Relaxed structures: Ge2Si

The amount of Sb in Ge2Si was varied, by putting it in place of one Ge atom (next to 4 Si) in cells of 30, 12 and 6 atoms. In each cell the atoms and the lattice relaxed.

Sb substituting for Ge (next to 4 Si) in Ge2Si (I-4m2), 5% Sb, relaxed in r2SCAN (VASP):
{"group": "I-4", "cell": {"a": 8.888, "c": 16.848}, "sites": [["Ge", "2a", 0, 0, 0], ["Ge", "4f", 0, 0.5, 0.0864], ["Ge", "8g", 0.0957, 0.201, 0.2507], ["Ge", "8g", 0.0982, 0.6986, 0.5002], ["Ge", "8g", 0.1006, 0.197, 0.5847], ["Ge", "8g", 0.103, 0.1985, 0.9151], ["Sb", "2d", 0, 0.5, 0.75], ["Si", "4e", 0, 0, 0.3323], ["Si", "8g", 0.1013, 0.6989, 0.1678], ["Si", "8g", 0.1068, 0.7145, 0.8379]]}

Sb substituting for Ge (next to 4 Si) in Ge2Si (I-4m2), 5% Sb, relaxed in PBEsol (GPAW):
{"group": "I-4", "cell": {"a": 8.902, "c": 16.876}, "sites": [["Ge", "2a", 0, 0, 0], ["Ge", "4f", 0, 0.5, 0.0865], ["Ge", "8g", 0.096, 0.201, 0.2509], ["Ge", "8g", 0.0983, 0.6986, 0.5001], ["Ge", "8g", 0.1002, 0.1971, 0.5846], ["Ge", "8g", 0.1031, 0.1986, 0.9152], ["Sb", "2d", 0, 0.5, 0.75], ["Si", "4e", 0, 0, 0.3323], ["Si", "8g", 0.1009, 0.6991, 0.1678], ["Si", "8g", 0.1065, 0.7138, 0.8377]]}

Sb substituting for Ge (next to 4 Si) in Ge2Si (I-4m2), 12.5% Sb, relaxed in r2SCAN (VASP):
{"group": "C222", "cell": {"a": 5.656, "b": 16.987, "c": 5.698}, "sites": [["Ge", "2b", 0, 0.5, 0], ["Ge", "4g", 0, 0.1669, 0], ["Ge", "4h", 0, 0.3345, 0.5], ["Ge", "4k", 0.25, 0.25, 0.7466], ["Sb", "2d", 0, 0, 0.5], ["Si", "8l", 0.2348, 0.4118, 0.2339]]}

Sb substituting for Ge (next to 4 Si) in Ge2Si (I-4m2), 12.5% Sb, relaxed in PBEsol (GPAW):
{"group": "C222", "cell": {"a": 5.661, "b": 16.993, "c": 5.702}, "sites": [["Ge", "2b", 0, 0.5, 0], ["Ge", "4g", 0, 0.167, 0], ["Ge", "4h", 0, 0.3346, 0.5], ["Ge", "4k", 0.25, 0.25, 0.7467], ["Sb", "2d", 0, 0, 0.5], ["Si", "8l", 0.2357, 0.4121, 0.2346]]}

Sb substituting for Ge (next to 4 Si) in Ge2Si (I-4m2), 25% Sb, relaxed in r2SCAN (VASP):
6
Lattice="0 -4.0789 0 -4.0789 0 0 2.0394 -2.0394 -8.6453" pbc="T T T"
Ge 0 -2.039 -7.24
Si 0 -4.079 -5.968
Sb -2.039 -4.079 -4.323
Si -2.039 -2.039 -2.677
Ge 0 -2.039 -1.405
Ge 0 0 0

Sb substituting for Ge (next to 4 Si) in Ge2Si (I-4m2), 25% Sb, relaxed in PBEsol (GPAW):
6
Lattice="0 -4.0695 0 -4.0695 0 0 2.0348 -2.0348 -8.6587" pbc="T T T"
Ge 0 -2.035 -7.254
Si 0 -4.07 -5.965
Sb -2.035 -4.07 -4.329
Si -2.035 -2.035 -2.694
Ge 0 -2.035 -1.405
Ge 0 0 0
